Trigonal Ag5CoSn2 from first principles

Ag5CoSn2 was built from Cu5NiSn2 (R3m; itself made from Cu3Sn by substitution) by replacing Cu by Ag, then replacing Ni by Co.

Method
Structure relaxed by PBEsol in our DFT code. Relaxed separately: the hybrid HSE06 (our DFT code) and the machine-learned potential PET-OMat-S.

Computing times, on virtual CPUs of a shared Intel Xeon server
Method | k-points | One run
PBEsol (our DFT code) | 9×9×9 | 2.5 min on 2 CPUs
r2SCAN (VASP) | 9×9×9 | not given
MS-PBEl (VASP) | 9×9×9 | not given
HSE06 (our DFT code) | 7×7×7 | 2.6 min on 16 CPUs
PET-OMat-S | n/a | under 1 s on 1 CPU
PBEsol+DMFT (w2dynamics) | 8×8×8 | not given
One run is the wall time to compute the 8-atom cell from scratch, at fixed geometry with those k-points, plus any analysis of its bands, orbitals and charges, which differs between methods. DMFT's k-points and times are for primitive cells, which can have fewer atoms, and one run covers its bands and all the iterations of its loop.

A machine-learned potential finds that this structure, once disturbed, distorts and gains at least 13 meV per atom. HSE06 tends to make a metal's bands too wide and its moments too large, so a GGA is often nearer to measurement. The density of states is a broadened average over interpolated bands, and can be 20% or more from the value at the Fermi level itself. Bulk Ag5CoSn2 was computed with parallel spins. At its relaxed geometry under PBEsol, the lower of two antiparallel starts ends within 15 meV per magnetic atom, so the true order is left open.

Structure
The crystal is trigonal (R3m). Its primitive cell in extended XYZ format, in Å:
8
Lattice="-4.5904 0 0 2.2952 -3.9754 0 2.2952 1.3251 7.5293" pbc="T T T"
Co 2.295 -1.325 6.65
Ag 0 -2.65 1.8
Ag 0 0 2.775
Ag -2.295 -1.325 0.99
Ag 0 0 5.72
Ag 0 -2.65 4.627
Sn 0 -2.65 7.37
Sn 2.295 -1.325 3.948

Properties
Property | PBEsol | HSE06 | PET-OMat-S
Formation energy (eV/atom) | 0.093 | n/a | 0.109
Spin moment per atom (μB) | 0.12 | 0.25 | n/a
Volume per atom (Å³) | 17.17 | n/a | 18.28
Bulk modulus (GPa) | n/a | n/a | 79
Density of states at E_F (states/eV per atom) | 0.50 | 0.20 | n/a

It has no band gap in PBEsol. It has none in HSE06 either. Dynamical mean-field theory (PBEsol+DMFT in w2dynamics; U = 7.3 eV and J = 0.88 eV on Co d) describes the paramagnet at 600 K. Such results depend on U and J. The paramagnet is a Fermi liquid. It has a mass enhancement of 1.7 and no large unscreened d moment.

Stability
At 0 K, PET-OMat-S finds it unstable, with imaginary vibration in a supercell of 64 atoms (down to 30i cm⁻¹). In PBEsol it is unstable against its elements.